RhPt3Al6 (P3m1)

This crystal was built from CoPt3Al6 (P3m1; itself made from CoCu3Al6 by substitution) by replacing Co by Rh.

Method
We optimised the atoms and lattice with plane-wave PBEsol in VASP, keeping the symmetry. For comparison we relaxed it with the machine-learned potential PET-OMat-S.

Computing times, on virtual CPUs of a shared server
Method | k-points | One run
PBEsol (VASP) | 9×9×3 | 1.8 min on 1 CPU
PET-OMat-S | n/a | under 1 s on 1 CPU
One run is the wall time to compute the 10-atom cell from scratch, at fixed geometry with those k-points, plus any analysis of its bands, orbitals and charges, which differs between methods.

The density of states is a broadened average over interpolated bands, and can be 20% or more from the value at the Fermi level itself.

Structure
The crystal is trigonal (P3m1). Its primitive cell in JSON:
{"lattice_angstrom": [[-2.089, 3.6183, 0.0], [-2.089, -3.6183, 0.0], [0.0, 0.0, 10.3802]], "species": ["Al", "Al", "Al", "Al", "Al", "Al", "Rh", "Pt", "Pt", "Pt"], "fractional": [[0.0, 0.0, 0.8168], [0.0, 0.0, 0.3255], [0.6667, 0.3333, 0.6746], [0.6667, 0.3333, 0.1781], [0.3333, 0.6667, 0.9982], [0.3333, 0.6667, 0.5108], [0.0, 0.0, 0.578], [0.0, 0.0, 0.0824], [0.6667, 0.3333, 0.9179], [0.6667, 0.3333, 0.4176]]}

Properties
Formation energy (eV/atom): PBEsol gives −0.963, PET-OMat-S gives −0.963
Volume per atom (Å³): PBEsol gives 15.69, PET-OMat-S gives 16.10
Bulk modulus (GPa): PET-OMat-S gives 149
Density of states at E_F (states/eV per atom): PBEsol gives 0.26

It has no band gap in PBEsol.

Stability
At 0 K, PET-OMat-S finds no imaginary vibration in a supercell of 40 atoms.